Crystal record: K3LiMn2F8 (P-3m1)

The starting structure is that of K3NaBe2F8 (P-3m1), with Be replaced by Mn, and Na replaced by Li.

VASP relaxed the atoms and the lattice in PBE+U, with PBE PAW potentials (Li_sv, F, K_sv, Mn_pv), a 520 eV cutoff, Gaussian smearing of 0.05 eV, U = 3.9 eV on Mn d and 5×5×3 k-points along the computed cell's own vectors. r2SCAN was run once at that geometry, with no U, from the same starting spins. The spins are collinear and spin–orbit coupling is left out, so no moment has an orbital part. An atom's moment is the part within a sphere round it, so the atoms' moments needn't add up to the cell's. In a test, such moments on V to Ni lay typically 0.2 to 0.4 μB from measured ordered moments. In a test, a search of spin orders like the one below ended with antiparallel spins for three in four known antiferromagnets, and with parallel ones for seven in eight ferromagnets.

Computing times, on virtual CPUs of a shared server
Method | k-points | Work | Runs | Total CPU time
PBE+U (VASP) | 5×5×3 | 1 cell of 14 atoms, relaxed | 5 | 2.1 h
r2SCAN (VASP) | 5×5×3 | 1 cell of 14 atoms, fixed geometry | 1 | 33 min
A total includes any relaxation, mostly from another method's geometry, and further runs for band edges, spin states, other properties or references, whose cells and meshes can differ.

A machine-learned potential finds that the relaxed structure, once disturbed, distorts and gains about 53 meV per atom or more. The PBE+U formation energy is against the pure elements, each relaxed by the same method but with no U on Mn. It includes the fitted corrections of Wang et al. (2021) that the Materials Project uses: −0.462 eV for each F and −1.668 eV for each Mn. In a test on known compounds, such values lay typically 0.05 eV per atom from measured enthalpies, and over 0.18 in one case of ten. It doesn't show whether the crystal is stable against other compounds.

Property | Method and value
Net spin moment of the 14-atom cell | PBE+U gives 10.00 μB, r2SCAN gives 10.00 μB
Formation energy | PBE+U gives −2.930 eV/atom
Volume | PBE+U gives 16.70 Å³ per atom

In PBE+U the state given has parallel spins, and a gap at the computed k-points. Its spins started with sizes of 5 μB on Mn. The crystal was first relaxed from a start with parallel spins, and two other patterns of signs were then tried at that geometry. The first state is the one given. The nearest other had antiparallel spins that cancel, and lay within 1 meV per atom of Mn of it, above or below. So small a difference leaves the true order open. The relaxation kept the symmetry of the atoms and their starting spins. Any distortions of under 0.02 Å were then averaged out.

The crystal is trigonal (P-3m1). Its 14-atom cell in JSON:
{"lattice_angstrom": [[5.9204, 0.0, 0.0], [-2.9602, 5.1272, 0.0], [0.0, 0.0, 7.7026]], "species": ["Li", "F", "F", "F", "F", "F", "F", "F", "F", "K", "K", "K", "Mn", "Mn"], "fractional": [[0.0, 0.0, 0.5], [0.3333, 0.6667, 0.9485], [0.6667, 0.3333, 0.0515], [0.1612, 0.8388, 0.3302], [0.8388, 0.1612, 0.6698], [0.1612, 0.3225, 0.3302], [0.8388, 0.6775, 0.6698], [0.6775, 0.8388, 0.3302], [0.3225, 0.1612, 0.6698], [0.3333, 0.6667, 0.6232], [0.6667, 0.3333, 0.3768], [0.0, 0.0, 0.0], [0.3333, 0.6667, 0.2039], [0.6667, 0.3333, 0.7961]]}

Spin moments in μB, in the same order of atoms:
PBE+U: 0.00 0.03 0.03 0.04 0.04 0.04 0.04 0.04 0.04 0.00 0.00 0.00 4.61 4.61
r2SCAN: 0.00 0.05 0.05 0.05 0.05 0.05 0.05 0.05 0.05 0.00 0.00 0.00 4.52 4.52